Relaxed structures: Cd5S3Te2

Films of Cd5S3Te2 with (100) faces were cut to different thicknesses. Each has the bulk's composition, and bare surfaces. Indices refer to the conventional cell of the ordered crystal (I-4m2). On the cubic axes of the simpler crystal in which S and Te aren't told apart, (100) is of the type {110}. The in-plane lattice was held at the bulk's, and all atoms relaxed.

The (100) surface of Cd5S3Te2 (I-4m2), 4.4 Å film, relaxed in PBE (VASP):
20
Lattice="4.4095 0 0 0 30.6863 0 0 0 15.2048" pbc="T T F"
Te 0 16.503 5.83
Te 0 29.125 5.802
S 0 4.141 6.631
S 0 10.69 6.603
S 0 22.756 6.835
Cd 2.205 27.86 6.928
Cd 2.205 9.604 7.21
Cd 2.205 15.458 7.181
Cd 2.205 3.246 7.526
Cd 2.205 21.72 7.501
Cd 0 6.377 7.703
Cd 0 18.589 7.679
Cd 0 0.114 8.024
Cd 0 24.947 7.994
Cd 0 12.517 8.276
S 2.205 7.413 8.37
S 2.205 19.484 8.574
S 2.205 26.033 8.602
Te 2.205 1.159 9.375
Te 2.205 13.782 9.403

The (100) surface of Cd5S3Te2 (I-4m2), 6.6 Å film, relaxed in PBE (VASP):
30
Lattice="4.4095 0 0 0 30.6863 0 0 0 17.4095" pbc="T T F"
Te 0 17.211 6.143
Te 0 28.938 6.179
S 0 4.786 6.452
S 0 10.431 6.494
S 0 22.935 6.468
Cd 2.205 3.631 6.88
Cd 2.205 15.702 6.859
Cd 2.205 21.812 6.95
Cd 2.205 9.302 6.954
Cd 2.205 27.465 6.954
Te 2.205 1.465 8.705
Cd 0 6.028 8.705
S 2.205 7.448 8.705
Cd 0 11.752 8.705
Te 2.205 13.579 8.705
Cd 0 18.505 8.705
S 2.205 19.963 8.705
Cd 0 24.205 8.705
S 2.205 25.636 8.705
Cd 0 30.303 8.705
Cd 2.205 3.631 10.53
Cd 2.205 9.302 10.455
Cd 2.205 21.812 10.46
Cd 2.205 27.465 10.456
Cd 2.205 15.702 10.551
S 0 10.431 10.915
S 0 22.935 10.941
S 0 4.786 10.958
Te 0 28.938 11.23
Te 0 17.211 11.266

The (100) surface of Cd5S3Te2 (I-4m2), 8.8 Å film, relaxed in PBE (VASP):
40
Lattice="4.4095 0 0 0 30.6863 0 0 0 19.6143" pbc="T T F"
Te 0 17.188 6.081
Te 0 28.811 6.072
S 0 4.889 6.372
S 0 10.367 6.442
S 0 22.948 6.551
Cd 2.205 3.763 6.868
Cd 2.205 15.748 6.964
Cd 2.205 9.308 7.06
Cd 2.205 27.509 7.146
Cd 2.205 21.873 7.159
Cd 0 30.506 8.319
Cd 0 11.865 8.482
Cd 0 18.573 8.549
Te 2.205 1.59 8.647
Cd 0 6.1 8.608
Cd 0 24.346 8.67
S 2.205 7.483 8.805
Te 2.205 13.629 8.784
S 2.205 19.975 8.834
S 2.205 25.734 8.918
S 0 10.39 10.697
S 0 4.632 10.78
S 0 22.826 10.809
Te 0 28.973 10.83
Cd 2.205 9.002 10.944
Te 0 16.933 10.967
Cd 2.205 21.444 11.006
Cd 2.205 3.23 11.066
Cd 2.205 27.208 11.132
Cd 2.205 15.162 11.295
Cd 0 6.53 12.455
Cd 0 12.166 12.468
Cd 0 24.651 12.554
Cd 0 0.405 12.651
Cd 0 19.107 12.746
S 2.205 7.605 13.063
S 2.205 20.233 13.242
S 2.205 25.71 13.173
Te 2.205 1.845 13.533
Te 2.205 13.468 13.542
